Relaxed structures: AlAs

A uniaxial stress strained AlAs along [001]. Positive strain is tensile. The atoms and the rest of the lattice relaxed, so that the only stress is the imposed one.

AlAs (F-43m), relaxed in PBE+D3(BJ) (CP2K):
{"group": "F-43m", "cell": {"a": 5.68}, "sites": [["Al", "4a", 0, 0, 0], ["As", "4c", 0.25, 0.25, 0.25]]}

AlAs (F-43m), -2.4% uniaxial strain along [001], relaxed in PBE (VASP):
{"group": "I-4m2", "cell": {"a": 4.086, "c": 5.595}, "sites": [["Al", "2a", 0, 0, 0], ["As", "2c", 0, 0.5, 0.25]]}

AlAs (F-43m), -2.4% uniaxial strain along [001], relaxed in SCAN (GPAW):
{"group": "I-4m2", "cell": {"a": 4.045, "c": 5.538}, "sites": [["Al", "2a", 0, 0, 0], ["As", "2c", 0, 0.5, 0.25]]}

AlAs (F-43m), -2.4% uniaxial strain along [001], relaxed in PBE+D3(BJ) (CP2K):
{"group": "I-4m2", "cell": {"a": 4.049, "c": 5.544}, "sites": [["Al", "2a", 0, 0, 0], ["As", "2c", 0, 0.5, 0.25]]}

AlAs (F-43m), -1.2% uniaxial strain along [001], relaxed in PBE (VASP):
{"group": "I-4m2", "cell": {"a": 4.069, "c": 5.663}, "sites": [["Al", "2a", 0, 0, 0], ["As", "2d", 0, 0.5, 0.75]]}

AlAs (F-43m), -1.2% uniaxial strain along [001], relaxed in SCAN (GPAW):
{"group": "I-4m2", "cell": {"a": 4.028, "c": 5.606}, "sites": [["Al", "2a", 0, 0, 0], ["As", "2c", 0, 0.5, 0.25]]}

AlAs (F-43m), -1.2% uniaxial strain along [001], relaxed in PBE+D3(BJ) (CP2K):
{"group": "I-4m2", "cell": {"a": 4.033, "c": 5.612}, "sites": [["Al", "2a", 0, 0, 0], ["As", "2c", 0, 0.5, 0.25]]}

AlAs (F-43m), +1.2% uniaxial strain along [001], relaxed in PBE (VASP):
{"group": "I-4m2", "cell": {"a": 4.038, "c": 5.801}, "sites": [["Al", "2a", 0, 0, 0], ["As", "2c", 0, 0.5, 0.25]]}

AlAs (F-43m), +1.2% uniaxial strain along [001], relaxed in SCAN (GPAW):
{"group": "I-4m2", "cell": {"a": 3.997, "c": 5.743}, "sites": [["Al", "2a", 0, 0, 0], ["As", "2c", 0, 0.5, 0.25]]}

AlAs (F-43m), +1.2% uniaxial strain along [001], relaxed in PBE+D3(BJ) (CP2K):
{"group": "I-4m2", "cell": {"a": 4.001, "c": 5.749}, "sites": [["Al", "2a", 0, 0, 0], ["As", "2c", 0, 0.5, 0.25]]}

AlAs (F-43m), +2.4% uniaxial strain along [001], relaxed in PBE (VASP):
{"group": "I-4m2", "cell": {"a": 4.023, "c": 5.87}, "sites": [["Al", "2a", 0, 0, 0], ["As", "2c", 0, 0.5, 0.25]]}

AlAs (F-43m), +2.4% uniaxial strain along [001], relaxed in LDA (Quantum ESPRESSO):
{"group": "I-4m2", "cell": {"a": 3.954, "c": 5.772}, "sites": [["Al", "2a", 0, 0, 0], ["As", "2c", 0, 0.5, 0.25]]}

AlAs (F-43m), +2.4% uniaxial strain along [001], relaxed in SCAN (GPAW):
{"group": "I-4m2", "cell": {"a": 3.982, "c": 5.811}, "sites": [["Al", "2a", 0, 0, 0], ["As", "2c", 0, 0.5, 0.25]]}

AlAs (F-43m), +2.4% uniaxial strain along [001], relaxed in PBE+D3(BJ) (CP2K):
{"group": "I-4m2", "cell": {"a": 3.986, "c": 5.817}, "sites": [["Al", "2a", 0, 0, 0], ["As", "2c", 0, 0.5, 0.25]]}

AlAs (F-43m), +2.4% uniaxial strain along [001], other dimensions held, relaxed in PBE (VASP):
{"group": "I-4m2", "cell": {"a": 4.053, "c": 5.87}, "sites": [["Al", "2a", 0, 0, 0], ["As", "2c", 0, 0.5, 0.25]]}

AlAs (F-43m), +2.4% uniaxial strain along [001], other dimensions held, relaxed in SCAN (GPAW):
{"group": "I-4m2", "cell": {"a": 4.013, "c": 5.811}, "sites": [["Al", "2a", 0, 0, 0], ["As", "2c", 0, 0.5, 0.25]]}

AlAs (F-43m), +2.4% uniaxial strain along [001], other dimensions held, relaxed in PBE+D3(BJ) (CP2K):
{"group": "I-4m2", "cell": {"a": 4.017, "c": 5.817}, "sites": [["Al", "2a", 0, 0, 0], ["As", "2c", 0, 0.5, 0.25]]}
